Relaxed structures: HfTi2Te6

Biaxial strain was applied to HfTi2Te6 in the (0001) plane. Positive strain is tensile. The atoms and the rest of the lattice relaxed, so that the only stress is the imposed one.

HfTi2Te6 (P-31m), relaxed in r2SCAN+rVV10:
{"group": "P-31m", "cell": {"a": 6.681, "c": 6.627}, "sites": [["Hf", "1a", 0, 0, 0], ["Te", "6k", 0, 0.3418, 0.2576], ["Ti", "2c", "1/3", "2/3", 0]]}

HfTi2Te6 (P-31m), relaxed in HSE06+D3(BJ):
{"group": "P-31m", "cell": {"a": 6.509, "c": 6.319}, "sites": [["Hf", "1a", 0, 0, 0], ["Te", "6k", 0, 0.343, 0.2714], ["Ti", "2c", "1/3", "2/3", 0]]}

HfTi2Te6 (P-31m), -1% biaxial strain in the (0001) plane, relaxed in r2SCAN+D3(BJ):
{"group": "P-31m", "cell": {"a": 6.602, "c": 6.654}, "sites": [["Hf", "1a", 0, 0, 0], ["Te", "6k", 0, 0.3419, 0.2591], ["Ti", "2c", "1/3", "2/3", 0]]}

HfTi2Te6 (P-31m), -1% biaxial strain in the (0001) plane, relaxed in rVV10:
{"group": "P-31m", "cell": {"a": 6.685, "c": 6.694}, "sites": [["Hf", "1a", 0, 0, 0], ["Te", "6k", 0, 0.3419, 0.2619], ["Ti", "2c", "1/3", "2/3", 0]]}

HfTi2Te6 (P-31m), -1% biaxial strain in the (0001) plane, relaxed in r2SCAN+rVV10:
{"group": "P-31m", "cell": {"a": 6.615, "c": 6.681}, "sites": [["Hf", "1a", 0, 0, 0], ["Te", "6k", 0, 0.3419, 0.2582], ["Ti", "2c", "1/3", "2/3", 0]]}

HfTi2Te6 (P-31m), -1% biaxial strain in the (0001) plane, relaxed in HSE06+D3(BJ):
{"group": "P-31m", "cell": {"a": 6.445, "c": 6.35}, "sites": [["Hf", "1a", 0, 0, 0], ["Te", "6k", 0, 0.3429, 0.2725], ["Ti", "2c", "1/3", "2/3", 0]]}

HfTi2Te6 (P-31m), -2% biaxial strain in the (0001) plane, relaxed in r2SCAN+D3(BJ):
{"group": "P-31m", "cell": {"a": 6.536, "c": 6.72}, "sites": [["Hf", "1a", 0, 0, 0], ["Te", "6k", 0, 0.3419, 0.2593], ["Ti", "2c", "1/3", "2/3", 0]]}

HfTi2Te6 (P-31m), -2% biaxial strain in the (0001) plane, relaxed in rVV10:
{"group": "P-31m", "cell": {"a": 6.618, "c": 6.753}, "sites": [["Hf", "1a", 0, 0, 0], ["Te", "6k", 0, 0.3419, 0.2623], ["Ti", "2c", "1/3", "2/3", 0]]}

HfTi2Te6 (P-31m), -2% biaxial strain in the (0001) plane, relaxed in r2SCAN+rVV10:
{"group": "P-31m", "cell": {"a": 6.548, "c": 6.75}, "sites": [["Hf", "1a", 0, 0, 0], ["Te", "6k", 0, 0.3419, 0.2583], ["Ti", "2c", "1/3", "2/3", 0]]}

HfTi2Te6 (P-31m), -2% biaxial strain in the (0001) plane, relaxed in HSE06+D3(BJ):
{"group": "P-31m", "cell": {"a": 6.38, "c": 6.385}, "sites": [["Hf", "1a", 0, 0, 0], ["Te", "6k", 0, 0.3428, 0.2736], ["Ti", "2c", "1/3", "2/3", 0]]}

HfTi2Te6 (P-31m), -3% biaxial strain in the (0001) plane, relaxed in r2SCAN+D3(BJ):
{"group": "P-31m", "cell": {"a": 6.469, "c": 6.794}, "sites": [["Hf", "1a", 0, 0, 0], ["Te", "6k", 0, 0.3419, 0.2593], ["Ti", "2c", "1/3", "2/3", 0]]}

HfTi2Te6 (P-31m), -3% biaxial strain in the (0001) plane, relaxed in rVV10:
{"group": "P-31m", "cell": {"a": 6.55, "c": 6.826}, "sites": [["Hf", "1a", 0, 0, 0], ["Te", "6k", 0, 0.3419, 0.2624], ["Ti", "2c", "1/3", "2/3", 0]]}

HfTi2Te6 (P-31m), -3% biaxial strain in the (0001) plane, relaxed in r2SCAN+rVV10:
{"group": "P-31m", "cell": {"a": 6.481, "c": 6.824}, "sites": [["Hf", "1a", 0, 0, 0], ["Te", "6k", 0, 0.3419, 0.2581], ["Ti", "2c", "1/3", "2/3", 0]]}

HfTi2Te6 (P-31m), -3% biaxial strain in the (0001) plane, relaxed in HSE06+D3(BJ):
{"group": "P-31m", "cell": {"a": 6.315, "c": 6.427}, "sites": [["Hf", "1a", 0, 0, 0], ["Te", "6k", 0, 0.3426, 0.2745], ["Ti", "2c", "1/3", "2/3", 0]]}

HfTi2Te6 (P-31m), -3% biaxial strain in the (0001) plane, other dimensions held, relaxed in r2SCAN+D3(BJ):
{"group": "P-31m", "cell": {"a": 6.469, "c": 6.607}, "sites": [["Hf", "1a", 0, 0, 0], ["Te", "6k", 0, 0.3418, 0.2649], ["Ti", "2c", "1/3", "2/3", 0]]}

HfTi2Te6 (P-31m), -3% biaxial strain in the (0001) plane, other dimensions held, relaxed in rVV10:
{"group": "P-31m", "cell": {"a": 6.55, "c": 6.641}, "sites": [["Hf", "1a", 0, 0, 0], ["Te", "6k", 0, 0.3418, 0.2676], ["Ti", "2c", "1/3", "2/3", 0]]}

HfTi2Te6 (P-31m), -3% biaxial strain in the (0001) plane, other dimensions held, relaxed in r2SCAN+rVV10:
{"group": "P-31m", "cell": {"a": 6.481, "c": 6.623}, "sites": [["Hf", "1a", 0, 0, 0], ["Te", "6k", 0, 0.3418, 0.2643], ["Ti", "2c", "1/3", "2/3", 0]]}

HfTi2Te6 (P-31m), -3% biaxial strain in the (0001) plane, other dimensions held, relaxed in HSE06+D3(BJ):
{"group": "P-31m", "cell": {"a": 6.315, "c": 6.32}, "sites": [["Hf", "1a", 0, 0, 0], ["Te", "6k", 0, 0.3425, 0.2775], ["Ti", "2c", "1/3", "2/3", 0]]}
